Relaxed structures: InGa2AlAs4

One point defect at a time was put into InGa2AlAs4: Ga vacancy (site 1 of 2); Al-on-In antisite; As-on-In antisite. The perfect cell has 32 atoms. Its lattice was held, and the atoms relaxed.

InGa2AlAs4 (Pmm2), relaxed in r2SCAN+D4:
{"group": "Pmm2", "cell": {"a": 4.065, "b": 4.07, "c": 11.535}, "sites": [["Al", "1b", 0, 0.5, 0.4909], ["As", "1a", 0, 0, 0.1296], ["As", "1a", 0, 0, 0.6092], ["As", "1d", 0.5, 0.5, 0.3707], ["As", "1d", 0.5, 0.5, 0.8901], ["Ga", "1b", 0, 0.5, 0.0094], ["Ga", "1c", 0.5, 0, 0.25], ["In", "1c", 0.5, 0, 0.7501]]}

A neutral Ga vacancy (site 1 of 2) in InGa2AlAs4 (Pmm2), 32-atom cell, spin-polarized, relaxed in r2SCAN:
{"group": "Fmm2", "cell": {"a": 8.17, "b": 16.323, "c": 23.155}, "sites": [["Al", "4a", 0, 0, 0.2465], ["Al", "4a", 0, 0, 0.7454], ["Al", "8c", 0, 0.2486, 0.2452], ["As", "8b", 0.25, 0.25, 0.0639], ["As", "8b", 0.25, 0.25, 0.3054], ["As", "8c", 0, 0.1145, 0.9544], ["As", "8c", 0, 0.1238, 0.1844], ["As", "8c", 0, 0.1248, 0.6844], ["As", "8c", 0, 0.1255, 0.4434], ["As", "8d", 0.2484, 0, 0.8058], ["As", "8d", 0.2487, 0, 0.0603], ["Ga", "4a", 0, 0, 0.5028], ["Ga", "8c", 0, 0.2482, 0.0024], ["Ga", "16e", 0.249, 0.1237, 0.1224], ["In", "16e", 0.2374, 0.1249, 0.878]]}

A neutral Ga vacancy (site 1 of 2) in InGa2AlAs4 (Pmm2), 32-atom cell, spin-polarized, relaxed in PBEsol:
{"group": "Fmm2", "cell": {"a": 8.161, "b": 16.304, "c": 23.08}, "sites": [["Al", "4a", 0, 0, 0.2465], ["Al", "4a", 0, 0, 0.7452], ["Al", "8c", 0, 0.2491, 0.245], ["As", "8b", 0.25, 0.25, 0.0637], ["As", "8b", 0.25, 0.25, 0.3062], ["As", "8c", 0, 0.1091, 0.9569], ["As", "8c", 0, 0.124, 0.184], ["As", "8c", 0, 0.1243, 0.6834], ["As", "8c", 0, 0.125, 0.4443], ["As", "8d", 0.2348, 0, 0.0573], ["As", "8d", 0.2481, 0, 0.8062], ["Ga", "4a", 0, 0, 0.5063], ["Ga", "8c", 0, 0.2466, 0.0014], ["Ga", "16e", 0.2486, 0.1224, 0.1215], ["In", "16e", 0.2358, 0.1247, 0.8786]]}

A neutral Ga vacancy (site 1 of 2) in InGa2AlAs4 (Pmm2), 32-atom cell, spin-polarized, relaxed in r2SCAN+D4:
{"group": "Fmm2", "cell": {"a": 8.139, "b": 16.261, "c": 23.071}, "sites": [["Al", "4a", 0, 0, 0.2466], ["Al", "4a", 0, 0, 0.7453], ["Al", "8c", 0, 0.2487, 0.245], ["As", "8b", 0.25, 0.25, 0.064], ["As", "8b", 0.25, 0.25, 0.3055], ["As", "8c", 0, 0.1134, 0.9552], ["As", "8c", 0, 0.1238, 0.1843], ["As", "8c", 0, 0.1246, 0.684], ["As", "8c", 0, 0.1255, 0.4436], ["As", "8d", 0.2452, 0, 0.0594], ["As", "8d", 0.2483, 0, 0.8058], ["Ga", "4a", 0, 0, 0.5035], ["Ga", "8c", 0, 0.248, 0.0024], ["Ga", "16e", 0.2486, 0.1233, 0.1222], ["In", "16e", 0.2369, 0.1249, 0.8782]]}

A neutral Al-on-In antisite in InGa2AlAs4 (Pmm2), 32-atom cell, relaxed in r2SCAN:
{"group": "Fmm2", "cell": {"a": 8.17, "b": 16.323, "c": 23.155}, "sites": [["Al", "4a", 0, 0, 0.5001], ["Al", "16e", 0.2482, 0.1241, 0.3717], ["As", "8b", 0.25, 0.25, 0.0699], ["As", "8b", 0.25, 0.25, 0.3114], ["As", "8c", 0, 0.1181, 0.4335], ["As", "8c", 0, 0.1242, 0.1887], ["As", "8c", 0, 0.1248, 0.6896], ["As", "8c", 0, 0.1259, 0.9299], ["As", "8d", 0.2387, 0, 0.5661], ["As", "8d", 0.2497, 0, 0.3106], ["Ga", "4a", 0, 0, 0.2497], ["Ga", "4a", 0, 0, 0.7502], ["Ga", "8c", 0, 0.25, 0.75], ["Ga", "16e", 0.2484, 0.1239, 0.6284], ["In", "4a", 0, 0, 0.0001], ["In", "8c", 0, 0.2482, 0.4999]]}

A neutral Al-on-In antisite in InGa2AlAs4 (Pmm2), 32-atom cell, relaxed in PBEsol:
{"group": "Fmm2", "cell": {"a": 8.161, "b": 16.304, "c": 23.08}, "sites": [["Al", "4a", 0, 0, 0.5003], ["Al", "16e", 0.2481, 0.1242, 0.3717], ["As", "8b", 0.25, 0.25, 0.0698], ["As", "8b", 0.25, 0.25, 0.3113], ["As", "8c", 0, 0.1182, 0.4336], ["As", "8c", 0, 0.1243, 0.1887], ["As", "8c", 0, 0.1248, 0.6895], ["As", "8c", 0, 0.1259, 0.9301], ["As", "8d", 0.2391, 0, 0.5662], ["As", "8d", 0.2497, 0, 0.3105], ["Ga", "4a", 0, 0, 0.2497], ["Ga", "4a", 0, 0, 0.7502], ["Ga", "8c", 0, 0.2499, 0.7499], ["Ga", "16e", 0.2485, 0.124, 0.6284], ["In", "4a", 0, 0, 0.0001], ["In", "8c", 0, 0.2482, 0.5]]}

A neutral Al-on-In antisite in InGa2AlAs4 (Pmm2), 32-atom cell, relaxed in r2SCAN+D4:
{"group": "Fmm2", "cell": {"a": 8.139, "b": 16.261, "c": 23.071}, "sites": [["Al", "4a", 0, 0, 0.5001], ["Al", "16e", 0.2481, 0.1242, 0.3717], ["As", "8b", 0.25, 0.25, 0.07], ["As", "8b", 0.25, 0.25, 0.3113], ["As", "8c", 0, 0.1181, 0.4335], ["As", "8c", 0, 0.1242, 0.1887], ["As", "8c", 0, 0.1247, 0.6897], ["As", "8c", 0, 0.1259, 0.9299], ["As", "8d", 0.2386, 0, 0.5662], ["As", "8d", 0.2496, 0, 0.3105], ["Ga", "4a", 0, 0, 0.2497], ["Ga", "4a", 0, 0, 0.7503], ["Ga", "8c", 0, 0.25, 0.7499], ["Ga", "16e", 0.2484, 0.1239, 0.6285], ["In", "4a", 0, 0, 0.0001], ["In", "8c", 0, 0.2482, 0.5]]}

A neutral As-on-In antisite in InGa2AlAs4 (Pmm2), 32-atom cell, relaxed in r2SCAN:
{"group": "Fmm2", "cell": {"a": 8.17, "b": 16.323, "c": 23.155}, "sites": [["Al", "16e", 0.2486, 0.1247, 0.8702], ["As", "4a", 0, 0, 0.5], ["As", "8b", 0.25, 0.25, 0.0699], ["As", "8b", 0.25, 0.25, 0.3106], ["As", "8c", 0, 0.1234, 0.4285], ["As", "8c", 0, 0.125, 0.1899], ["As", "8c", 0, 0.1255, 0.6898], ["As", "8c", 0, 0.1259, 0.9301], ["As", "8d", 0.2488, 0, 0.5707], ["As", "8d", 0.2492, 0, 0.81], ["Ga", "4a", 0, 0, 0.25], ["Ga", "4a", 0, 0, 0.7494], ["Ga", "8c", 0, 0.2497, 0.2503], ["Ga", "16e", 0.25, 0.1254, 0.13], ["In", "4a", 0, 0, 0], ["In", "8c", 0, 0.2478, 0.4999]]}

A neutral As-on-In antisite in InGa2AlAs4 (Pmm2), 32-atom cell, relaxed in PBEsol:
{"group": "Fmm2", "cell": {"a": 8.161, "b": 16.304, "c": 23.08}, "sites": [["Al", "16e", 0.2485, 0.1247, 0.8703], ["As", "4a", 0, 0, 0.5001], ["As", "8b", 0.25, 0.25, 0.0698], ["As", "8b", 0.25, 0.25, 0.3106], ["As", "8c", 0, 0.1226, 0.4289], ["As", "8c", 0, 0.125, 0.1898], ["As", "8c", 0, 0.1255, 0.6897], ["As", "8c", 0, 0.1262, 0.9305], ["As", "8d", 0.2482, 0, 0.5703], ["As", "8d", 0.2492, 0, 0.8099], ["Ga", "4a", 0, 0, 0.25], ["Ga", "4a", 0, 0, 0.7493], ["Ga", "8c", 0, 0.2497, 0.2503], ["Ga", "16e", 0.2499, 0.1254, 0.1298], ["In", "4a", 0, 0, 0.0001], ["In", "8c", 0, 0.2474, 0.5]]}

A neutral As-on-In antisite in InGa2AlAs4 (Pmm2), 32-atom cell, relaxed in r2SCAN+D4:
{"group": "Fmm2", "cell": {"a": 8.139, "b": 16.261, "c": 23.071}, "sites": [["Al", "16e", 0.2485, 0.1246, 0.8702], ["As", "4a", 0, 0, 0.5001], ["As", "8b", 0.25, 0.25, 0.0699], ["As", "8b", 0.25, 0.25, 0.3107], ["As", "8c", 0, 0.1232, 0.4284], ["As", "8c", 0, 0.1251, 0.19], ["As", "8c", 0, 0.1255, 0.6898], ["As", "8c", 0, 0.1259, 0.9301], ["As", "8d", 0.2487, 0, 0.5708], ["As", "8d", 0.2491, 0, 0.8099], ["Ga", "4a", 0, 0, 0.25], ["Ga", "4a", 0, 0, 0.7493], ["Ga", "8c", 0, 0.2497, 0.2504], ["Ga", "16e", 0.25, 0.1255, 0.13], ["In", "4a", 0, 0, 0.0002], ["In", "8c", 0, 0.2476, 0.4998]]}
